Relaxed structures: MoMnCo2

One point defect at a time was put into MoMnCo2: Mn vacancy; Mo vacancy; H interstitial. The perfect cell has 32 atoms. Its lattice was held, and the atoms relaxed.

MoMnCo2 (P4/mmm), spin-polarized, relaxed in r2SCAN (doubtful):
{"group": "P4/mmm", "cell": {"a": 3.637, "c": 3.757}, "sites": [["Co", "2e", 0, 0.5, 0.5], ["Mn", "1c", 0.5, 0.5, 0], ["Mo", "1a", 0, 0, 0]]}

A neutral Mn vacancy in MoMnCo2 (P4/mmm), 32-atom cell, spin-polarized, relaxed in r2SCAN (doubtful):
{"group": "I4/mmm", "cell": {"a": 10.286, "c": 7.514}, "sites": [["Co", "16k", 0.1237, 0.3763, 0.25], ["Co", "16m", 0.1229, 0.1229, 0.2491], ["Mn", "2b", 0, 0, 0.5], ["Mn", "4c", 0, 0.5, 0], ["Mn", "8h", 0.2481, 0.2481, 0], ["Mo", "8i", 0, 0.2459, 0], ["Mo", "8j", 0, 0.2516, 0.5]]}

A neutral Mn vacancy in MoMnCo2 (P4/mmm), 32-atom cell, spin-polarized, relaxed in PBEsol:
{"group": "I4/mmm", "cell": {"a": 10.047, "c": 7.186}, "sites": [["Co", "16k", 0.1245, 0.3755, 0.25], ["Co", "16m", 0.1253, 0.1253, 0.2532], ["Mn", "2b", 0, 0, 0.5], ["Mn", "4c", 0, 0.5, 0], ["Mn", "8h", 0.2494, 0.2494, 0], ["Mo", "8i", 0, 0.2415, 0], ["Mo", "8j", 0, 0.251, 0.5]]}

A neutral Mo vacancy in MoMnCo2 (P4/mmm), 32-atom cell, spin-polarized, relaxed in r2SCAN (doubtful):
{"group": "I4/mmm", "cell": {"a": 10.286, "c": 7.514}, "sites": [["Co", "16k", 0.1228, 0.3772, 0.25], ["Co", "16m", 0.1233, 0.1233, 0.2491], ["Mn", "8i", 0, 0.2375, 0], ["Mn", "8j", 0, 0.2466, 0.5], ["Mo", "2b", 0, 0, 0.5], ["Mo", "4c", 0, 0.5, 0], ["Mo", "8h", 0.2481, 0.2481, 0.5]]}

A neutral Mo vacancy in MoMnCo2 (P4/mmm), 32-atom cell, spin-polarized, relaxed in PBEsol:
{"group": "I4/mmm", "cell": {"a": 10.047, "c": 7.186}, "sites": [["Co", "16k", 0.1244, 0.3756, 0.25], ["Co", "16m", 0.123, 0.123, 0.2463], ["Mn", "8i", 0, 0.2419, 0], ["Mn", "8j", 0, 0.2517, 0.5], ["Mo", "2b", 0, 0, 0.5], ["Mo", "4c", 0, 0.5, 0], ["Mo", "8h", 0.2448, 0.2448, 0.5]]}

A neutral H interstitial in MoMnCo2 (P4/mmm), 32-atom cell, spin-polarized, relaxed in r2SCAN (doubtful):
{"group": "I4/mmm", "cell": {"a": 10.286, "c": 7.514}, "sites": [["Co", "8h", 0.1255, 0.1255, 0.5], ["Co", "8h", 0.1259, 0.1259, 0], ["Co", "16l", 0.1245, 0.3746, 0], ["H", "2a", 0, 0, 0], ["Mn", "4d", 0, 0.5, 0.25], ["Mn", "4e", 0, 0, 0.256], ["Mn", "8f", 0.25, 0.25, 0.25], ["Mo", "16n", 0, 0.2509, 0.2515]]}

A neutral H interstitial in MoMnCo2 (P4/mmm), 32-atom cell, spin-polarized, relaxed in PBEsol:
{"group": "I4/mmm", "cell": {"a": 10.047, "c": 7.186}, "sites": [["Co", "8h", 0.1254, 0.1254, 0.5], ["Co", "8h", 0.1262, 0.1262, 0], ["Co", "16l", 0.1246, 0.3746, 0], ["H", "2a", 0, 0, 0], ["Mn", "4d", 0, 0.5, 0.25], ["Mn", "4e", 0, 0, 0.2564], ["Mn", "8f", 0.25, 0.25, 0.25], ["Mo", "16n", 0, 0.251, 0.2517]]}
